Relaxed structures: La2Pd4Al3Si

In La2Pd4Al3Si, one Pd atom in 16 (site 2 of 3) was replaced by In or Pt. All runs used one cell of 40 atoms, in which the atoms and the lattice relaxed.

La2Pd4Al3Si (P-4m2), relaxed in HSEsol:
{"group": "P-4m2", "cell": {"a": 4.39, "c": 9.786}, "sites": [["Al", "1c", 0.5, 0.5, 0.5], ["Al", "2g", 0, 0.5, 0.121], ["La", "2g", 0, 0.5, 0.7466], ["Pd", "1a", 0, 0, 0], ["Pd", "1b", 0.5, 0.5, 0], ["Pd", "2g", 0, 0.5, 0.3777], ["Si", "1d", 0, 0, 0.5]]}

La2Pd4Al3Si (P-4m2), relaxed in HSE06:
{"group": "P-4m2", "cell": {"a": 4.436, "c": 9.828}, "sites": [["Al", "1c", 0.5, 0.5, 0.5], ["Al", "2g", 0, 0.5, 0.1198], ["La", "2g", 0, 0.5, 0.7462], ["Pd", "1a", 0, 0, 0], ["Pd", "1b", 0.5, 0.5, 0], ["Pd", "2g", 0, 0.5, 0.3778], ["Si", "1d", 0, 0, 0.5]]}

In substituting for Pd (site 2 of 3) in La2Pd4Al3Si (P-4m2), 1 in 16, relaxed in r2SCAN:
{"group": "I-4m2", "cell": {"a": 8.766, "c": 20.401}, "sites": [["Al", "2c", 0, 0.5, 0.25], ["Al", "2d", 0, 0.5, 0.75], ["Al", "4e", 0, 0, 0.2507], ["Al", "8i", 0, 0.2512, 0.4391], ["Al", "8i", 0, 0.2646, 0.9322], ["In", "2a", 0, 0, 0], ["La", "8i", 0, 0.2452, 0.6286], ["La", "8i", 0, 0.2493, 0.1292], ["Pd", "2b", 0, 0, 0.5], ["Pd", "4f", 0, 0.5, 0.0005], ["Pd", "8g", 0.248, 0.248, 0], ["Pd", "8i", 0, 0.2504, 0.809], ["Pd", "8i", 0, 0.2508, 0.3125], ["Si", "8h", 0.2487, 0.2513, 0.25]]}

In substituting for Pd (site 2 of 3) in La2Pd4Al3Si (P-4m2), 1 in 16, relaxed in PBEsol:
{"group": "I-4m2", "cell": {"a": 8.696, "c": 20.217}, "sites": [["Al", "2c", 0, 0.5, 0.25], ["Al", "2d", 0, 0.5, 0.75], ["Al", "4e", 0, 0, 0.2492], ["Al", "8i", 0, 0.2506, 0.938], ["Al", "8i", 0, 0.2648, 0.4316], ["In", "2b", 0, 0, 0.5], ["La", "8i", 0, 0.2454, 0.1283], ["La", "8i", 0, 0.2496, 0.6289], ["Pd", "2a", 0, 0, 0], ["Pd", "4f", 0, 0.5, 0.501], ["Pd", "8g", 0.2481, 0.2481, 0.5], ["Pd", "8i", 0, 0.2501, 0.3089], ["Pd", "8i", 0, 0.2508, 0.8123], ["Si", "8h", 0.2487, 0.2513, 0.75]]}

In substituting for Pd (site 2 of 3) in La2Pd4Al3Si (P-4m2), 1 in 16, relaxed in r2SCAN+SOC:
{"group": "I-4m2", "cell": {"a": 8.763, "c": 20.405}, "sites": [["Al", "2c", 0, 0.5, 0.25], ["Al", "2d", 0, 0.5, 0.75], ["Al", "4e", 0, 0, 0.2494], ["Al", "8i", 0, 0.2512, 0.9391], ["Al", "8i", 0, 0.2645, 0.4322], ["In", "2b", 0, 0, 0.5], ["La", "8i", 0, 0.2453, 0.1286], ["La", "8i", 0, 0.2493, 0.6291], ["Pd", "2a", 0, 0, 0], ["Pd", "4f", 0, 0.5, 0.5005], ["Pd", "8g", 0.2481, 0.2481, 0.5], ["Pd", "8i", 0, 0.2503, 0.309], ["Pd", "8i", 0, 0.2508, 0.8124], ["Si", "8h", 0.2487, 0.2513, 0.75]]}

In substituting for Pd (site 2 of 3) in La2Pd4Al3Si (P-4m2), 1 in 16, relaxed in HSEsol:
{"group": "I-4m2", "cell": {"a": 8.712, "c": 20.101}, "sites": [["Al", "2c", 0, 0.5, 0.25], ["Al", "2d", 0, 0.5, 0.75], ["Al", "4e", 0, 0, 0.2507], ["Al", "8i", 0, 0.2513, 0.4391], ["Al", "8i", 0, 0.2649, 0.9323], ["In", "2a", 0, 0, 0], ["La", "8i", 0, 0.2455, 0.6287], ["La", "8i", 0, 0.2482, 0.1292], ["Pd", "2b", 0, 0, 0.5], ["Pd", "4f", 0, 0.5, 0.0008], ["Pd", "8g", 0.2482, 0.2482, 0], ["Pd", "8i", 0, 0.2505, 0.8086], ["Pd", "8i", 0, 0.2508, 0.3122], ["Si", "8h", 0.2486, 0.2514, 0.25]]}

In substituting for Pd (site 2 of 3) in La2Pd4Al3Si (P-4m2), 1 in 16, relaxed in HSE06:
{"group": "I-4m2", "cell": {"a": 8.783, "c": 20.271}, "sites": [["Al", "2c", 0, 0.5, 0.25], ["Al", "2d", 0, 0.5, 0.75], ["Al", "4e", 0, 0, 0.2507], ["Al", "8i", 0, 0.2516, 0.4394], ["Al", "8i", 0, 0.2651, 0.9323], ["In", "2a", 0, 0, 0], ["La", "8i", 0, 0.2455, 0.6291], ["La", "8i", 0, 0.2481, 0.1296], ["Pd", "2b", 0, 0, 0.5], ["Pd", "4f", 0, 0.5, 0.0007], ["Pd", "8g", 0.248, 0.248, 0], ["Pd", "8i", 0, 0.2505, 0.8085], ["Pd", "8i", 0, 0.2508, 0.3122], ["Si", "8h", 0.2486, 0.2514, 0.25]]}

Pt substituting for Pd (site 2 of 3) in La2Pd4Al3Si (P-4m2), 1 in 16, relaxed in r2SCAN:
{"group": "I-4m2", "cell": {"a": 8.771, "c": 20.129}, "sites": [["Al", "2c", 0, 0.5, 0.25], ["Al", "2d", 0, 0.5, 0.75], ["Al", "4e", 0, 0, 0.2504], ["Al", "8i", 0, 0.2481, 0.9384], ["Al", "8i", 0, 0.2504, 0.4383], ["La", "8i", 0, 0.2488, 0.1274], ["La", "8i", 0, 0.2508, 0.6274], ["Pd", "2b", 0, 0, 0.5], ["Pd", "4f", 0, 0.5, 0.5003], ["Pd", "8g", 0.2491, 0.2491, 0.5], ["Pd", "8i", 0, 0.2502, 0.8115], ["Pd", "8i", 0, 0.2502, 0.3119], ["Pt", "2a", 0, 0, 0], ["Si", "8h", 0.2497, 0.2503, 0.25]]}

Pt substituting for Pd (site 2 of 3) in La2Pd4Al3Si (P-4m2), 1 in 16, relaxed in PBEsol:
{"group": "I-4m2", "cell": {"a": 8.693, "c": 19.985}, "sites": [["Al", "2c", 0, 0.5, 0.25], ["Al", "2d", 0, 0.5, 0.75], ["Al", "4e", 0, 0, 0.2504], ["Al", "8i", 0, 0.2489, 0.9372], ["Al", "8i", 0, 0.2504, 0.4372], ["La", "8i", 0, 0.2488, 0.1271], ["La", "8i", 0, 0.2506, 0.6273], ["Pd", "2b", 0, 0, 0.5], ["Pd", "4f", 0, 0.5, 0.5003], ["Pd", "8g", 0.2494, 0.2494, 0.5], ["Pd", "8i", 0, 0.2501, 0.8113], ["Pd", "8i", 0, 0.2502, 0.3117], ["Pt", "2a", 0, 0, 0], ["Si", "8h", 0.2497, 0.2503, 0.25]]}

Pt substituting for Pd (site 2 of 3) in La2Pd4Al3Si (P-4m2), 1 in 16, relaxed in r2SCAN+SOC:
{"group": "I-4m2", "cell": {"a": 8.766, "c": 20.139}, "sites": [["Al", "2c", 0, 0.5, 0.25], ["Al", "2d", 0, 0.5, 0.75], ["Al", "4e", 0, 0, 0.2505], ["Al", "8i", 0, 0.2476, 0.9383], ["Al", "8i", 0, 0.2505, 0.4382], ["La", "8i", 0, 0.2485, 0.1273], ["La", "8i", 0, 0.251, 0.6273], ["Pd", "2b", 0, 0, 0.5], ["Pd", "4f", 0, 0.5, 0.5004], ["Pd", "8g", 0.2492, 0.2492, 0.5], ["Pd", "8i", 0, 0.2502, 0.8114], ["Pd", "8i", 0, 0.2503, 0.3119], ["Pt", "2a", 0, 0, 0], ["Si", "8h", 0.2496, 0.2504, 0.25]]}

Pt substituting for Pd (site 2 of 3) in La2Pd4Al3Si (P-4m2), 1 in 16, relaxed in HSEsol:
{"group": "I-4m2", "cell": {"a": 8.731, "c": 19.772}, "sites": [["Al", "2c", 0, 0.5, 0.25], ["Al", "2d", 0, 0.5, 0.75], ["Al", "4e", 0, 0, 0.2494], ["Al", "8i", 0, 0.2483, 0.4384], ["Al", "8i", 0, 0.2504, 0.9388], ["La", "8i", 0, 0.2486, 0.6272], ["La", "8i", 0, 0.2508, 0.1272], ["Pd", "2a", 0, 0, 0], ["Pd", "4f", 0, 0.5, 0.0005], ["Pd", "8g", 0.2498, 0.2498, 0], ["Pd", "8i", 0, 0.2502, 0.3108], ["Pd", "8i", 0, 0.2504, 0.8116], ["Pt", "2b", 0, 0, 0.5], ["Si", "8h", 0.2495, 0.2505, 0.75]]}

Pt substituting for Pd (site 2 of 3) in La2Pd4Al3Si (P-4m2), 1 in 16, relaxed in HSE06:
{"group": "I-4m2", "cell": {"a": 8.804, "c": 19.92}, "sites": [["Al", "2c", 0, 0.5, 0.25], ["Al", "2d", 0, 0.5, 0.75], ["Al", "4e", 0, 0, 0.2506], ["Al", "8i", 0, 0.2478, 0.9387], ["Al", "8i", 0, 0.2504, 0.439], ["La", "8i", 0, 0.2485, 0.1276], ["La", "8i", 0, 0.251, 0.6277], ["Pd", "2b", 0, 0, 0.5], ["Pd", "4f", 0, 0.5, 0.5005], ["Pd", "8g", 0.2497, 0.2497, 0.5], ["Pd", "8i", 0, 0.2502, 0.8108], ["Pd", "8i", 0, 0.2505, 0.3116], ["Pt", "2a", 0, 0, 0], ["Si", "8h", 0.2496, 0.2504, 0.25]]}
